Relaxed structures: In3Ga3P2Sb4

One point defect at a time was put into In3Ga3P2Sb4: P vacancy (site 1 of 2); P vacancy (site 2 of 2); In-on-P antisite (site 2 of 2). The perfect cell has 24 atoms. Its lattice was held, and the atoms relaxed.

In3Ga3P2Sb4 (P2), relaxed in PBE (VASP):
{"group": "P2", "cell": {"a": 6.17, "b": 6.23, "c": 9.785, "beta": 108.35}, "sites": [["Ga", "1a", 0, 0, 0], ["Ga", "2e", 0.3208, 0, 0.6418], ["In", "1c", 0.5, 0.5, 0], ["In", "2e", 0.1775, 0.5, 0.3547], ["P", "1b", 0, 0.2306, 0.5], ["P", "1d", 0.5, 0.7696, 0.5], ["Sb", "2e", 0.1626, 0.7684, 0.8221], ["Sb", "2e", 0.3407, 0.2314, 0.1779]]}

A neutral P vacancy (site 1 of 2) in In3Ga3P2Sb4 (P2), 24-atom cell, relaxed in PBE (VASP):
23
Lattice="-6.1698 0.0014 -6.2302 -6.1698 0.0014 6.2302 3.0828 9.2866 0" pbc="T T T"
Ga -6.17 0.001 -6.109
P -4.628 4.645 -4.777
In -6.17 3.363 -3.109
In -3.087 5.927 -3.109
Sb -4.62 1.606 -1.501
P -7.837 4.609 -1.488
P -1.42 4.68 -1.488
Sb -4.637 7.683 -1.501
Ga -2.569 2.911 -0.482
Ga -6.687 6.378 -0.482
Ga -6.17 0.001 0.086
Ga -9.211 3.272 0.101
Ga -0.045 6.017 0.101
Sb -1.597 1.603 1.568
Sb -7.456 1.863 1.566
Sb -1.801 7.426 1.566
Sb -7.659 7.686 1.568
In -9.022 0.079 3.117
In -5.74 3.63 3.129
In -3.517 5.659 3.129
In -0.235 9.21 3.117
Sb -4.641 1.652 4.897
Sb -4.616 7.637 4.897

A neutral P vacancy (site 2 of 2) in In3Ga3P2Sb4 (P2), 24-atom cell, relaxed in PBE (VASP):
23
Lattice="-6.1698 0.0014 -6.2302 -6.1698 0.0014 6.2302 3.0828 9.2866 0" pbc="T T T"
P -4.486 4.58 -4.744
In -9.255 0.002 -3.062
In -6.215 3.357 -3.145
In -2.711 5.639 -3.03
Sb -4.499 7.462 -1.606
Sb -4.715 1.579 -1.54
P -7.713 4.645 -1.436
Ga -9.247 3.236 -0.079
Ga -6.179 6.055 -0.079
Ga -3.15 9.2 -0.081
Ga -3.63 2.978 0.4
Ga 0.543 6.31 0.4
Sb -7.654 1.657 1.411
Sb -1.577 1.663 1.417
Sb -7.772 7.634 1.411
Sb -1.51 7.624 1.417
P -4.771 4.709 1.487
In -9.255 0.002 3.009
In -3.041 5.932 3.085
In -6.546 3.651 3.2
Sb -4.758 1.827 4.624
Sb -4.541 7.71 4.69
Ga -6.107 0.089 6.149

A neutral In-on-P antisite (site 2 of 2) in In3Ga3P2Sb4 (P2), 24-atom cell, relaxed in PBE (VASP):
24
Lattice="-6.1698 0.0014 -6.2302 -6.1698 0.0014 6.2302 3.0828 9.2866 0" pbc="T T T"
P -4.583 4.572 -4.771
In -2.976 5.949 -3.36
In -3.085 0.001 -3.068
In -6.193 3.287 -3.093
In -9.255 0.002 -2.961
Sb -4.524 7.491 -1.518
Sb -4.703 1.583 -1.414
P -7.713 4.645 -1.424
In -1.543 4.644 -1.231
Ga -9.273 3.317 -0.054
Ga -6.154 5.974 -0.054
Ga -0.011 0.146 -0.001
Ga -3.076 9.142 -0.001
Ga -3.308 3.244 0.128
Ga 0.221 6.044 0.128
Sb -7.78 1.55 1.329
Sb -7.646 7.74 1.329
Sb -1.633 1.642 1.521
P -4.673 4.717 1.459
Sb -1.454 7.646 1.521
In -6.28 3.34 2.87
In -3.063 6.002 3.137
Sb -4.733 1.798 4.712
Sb -4.554 7.706 4.816
